Relaxed structures: InGaN2

In InGaN2, every N atom was replaced by P, As or Sb. Each began in the structure of InGaN2, and the atoms and the lattice relaxed within its symmetry.

InGaP2 (Cm), relaxed in PBE (VASP):
{"group": "Cm", "cell": {"a": 15.005, "b": 4.037, "c": 7.019, "beta": 117.57}, "sites": [["Ga", "2a", 0.0035, 0.5, 0.8393], ["Ga", "2a", 0.2467, 0, 0.9104], ["In", "2a", 0.254, 0.5, 0.4217], ["In", "2a", 0.4964, 0.5, 0.3277], ["P", "2a", 0.1866, 0.5, 0.0097], ["P", "2a", 0.1877, 0, 0.533], ["P", "2a", 0.429, 0, 0.0794], ["P", "2a", 0.446, 0.5, 0.6288]]}

InGaP2 (Cm), relaxed in LDA (CP2K):
{"group": "Cm", "cell": {"a": 14.72, "b": 3.956, "c": 6.881, "beta": 117.49}, "sites": [["Ga", "2a", 0.2534, 0.5, 0.0892], ["Ga", "2a", 0.4963, 0, 0.1603], ["In", "2a", 0.0036, 0, 0.6725], ["In", "2a", 0.2456, 0, 0.5785], ["P", "2a", 0.0538, 0, 0.3706], ["P", "2a", 0.0714, 0.5, 0.9215], ["P", "2a", 0.3125, 0.5, 0.467], ["P", "2a", 0.3135, 0, 0.9904]]}

InGaAs2 (Cm), relaxed in PBE (VASP):
{"group": "Cm", "cell": {"a": 15.64, "b": 4.207, "c": 7.307, "beta": 117.58}, "sites": [["As", "2a", 0.1869, 0.5, 0.0107], ["As", "2a", 0.1874, 0, 0.5313], ["As", "2a", 0.4293, 0, 0.0807], ["As", "2a", 0.4457, 0.5, 0.6278], ["Ga", "2a", 0.0036, 0.5, 0.8398], ["Ga", "2a", 0.2467, 0, 0.9101], ["In", "2a", 0.2541, 0.5, 0.4218], ["In", "2a", 0.4963, 0.5, 0.3279]]}

InGaSb2 (Cm), relaxed in PBE (VASP):
{"group": "Cm", "cell": {"a": 16.833, "b": 4.533, "c": 7.852, "beta": 117.56}, "sites": [["Ga", "2a", 0.0034, 0.5, 0.8394], ["Ga", "2a", 0.2468, 0, 0.911], ["In", "2a", 0.2539, 0.5, 0.4215], ["In", "2a", 0.4967, 0.5, 0.328], ["Sb", "2a", 0.187, 0.5, 0.0121], ["Sb", "2a", 0.1873, 0, 0.5295], ["Sb", "2a", 0.43, 0, 0.0832], ["Sb", "2a", 0.4449, 0.5, 0.6253]]}

InGaSb2 (Cm), relaxed in LDA (CP2K):
{"group": "Cm", "cell": {"a": 16.404, "b": 4.414, "c": 7.647, "beta": 117.51}, "sites": [["Ga", "2a", 0.0037, 0.5, 0.8397], ["Ga", "2a", 0.2467, 0, 0.9112], ["In", "2a", 0.2542, 0.5, 0.4216], ["In", "2a", 0.4966, 0.5, 0.3277], ["Sb", "2a", 0.187, 0.5, 0.0121], ["Sb", "2a", 0.1871, 0, 0.5295], ["Sb", "2a", 0.4296, 0, 0.0825], ["Sb", "2a", 0.4451, 0.5, 0.6258]]}
